Computed properties of Y3CoAg2 (P4/mmm)

Y3CoAg2 was built from Y3NiAg2 (P4/mmm) by replacing Ni by Co.

How was it computed?
We optimised the atoms and lattice with plane-wave r2SCAN in VASP, keeping the symmetry. We then ran all-electron WC (FLEUR) on the result. For comparison we relaxed it with PBEsol (VASP) and the machine-learned potential MACE-MPA-0.

Computing times, on virtual CPUs of a shared Intel Xeon server
Method | k-points | One run
r2SCAN (VASP) | 10×10×3 | not given
PBEsol (VASP) | 10×10×3 | not given
WC (FLEUR) | 10×10×3 | 4.4 min on 4 CPUs
r2SCAN+SOC (VASP) | 10×10×3 | not given
r2SCAN+rVV10 (VASP) | 10×10×3 | not given
MACE-MPA-0 | n/a | under 1 s on 1 CPU
PBEsol+DMFT (w2dynamics) | 10×10×4 | not given
One run is the wall time to compute the 6-atom cell from scratch, at fixed geometry with those k-points, plus any analysis of its bands, orbitals and charges, which differs between methods. DMFT's k-points and times are for primitive cells, which can have fewer atoms, and one run covers its bands and all the iterations of its loop.

r2SCAN tends to overstate a metal's moments. The density of states is a broadened average over interpolated bands, and can be 20% or more from the value at the Fermi level itself. Bulk Y3CoAg2 was computed with parallel spins. At its relaxed geometry under PBEsol, the lower of two antiparallel starts ends about 15 meV per magnetic atom higher, and no other order was tried. That test may not hold for r2SCAN, which finds much larger moments.

Where are the atoms?
Tetragonal, P4/mmm (No. 123), with a = 3.495 Å, c = 10.982 Å
Co 1d (1/2, 1/2, 1/2)
Y 1a (0, 0, 0), 2g (0, 0, 0.3503)
Ag 2h (1/2, 1/2, 0.1744)

What is known of its stability?
At 0 K, MACE-MPA-0 finds no imaginary vibration in a supercell of 24 atoms.

What does the calculation predict?
Property | Method and value
Formation energy (eV/atom) | r2SCAN gives −0.288, PBEsol gives −0.263, MACE-MPA-0 gives −0.269
Spin moment per atom (μB) | r2SCAN gives 0.11, PBEsol gives 0.10, WC gives 0.11
Volume per atom (Å³) | r2SCAN gives 22.35, PBEsol gives 21.22, MACE-MPA-0 gives 22.61
Bulk modulus (GPa) | r2SCAN gives 73, PBEsol gives 80, MACE-MPA-0 gives 69
Density of states at E_F (states/eV per atom) | r2SCAN gives 0.62, PBEsol gives 0.76, WC gives 0.77
Shear modulus (GPa) | r2SCAN gives 35, PBEsol gives 32, MACE-MPA-0 gives 31

It has no band gap in r2SCAN. Dynamical mean-field theory (PBEsol+DMFT in w2dynamics; U = 7.3 eV and J = 0.88 eV on Co d) describes the paramagnet at 600 K. Such results depend on U and J. The paramagnet is a Fermi liquid. It has a mass enhancement of 1.5 and no large unscreened d moment.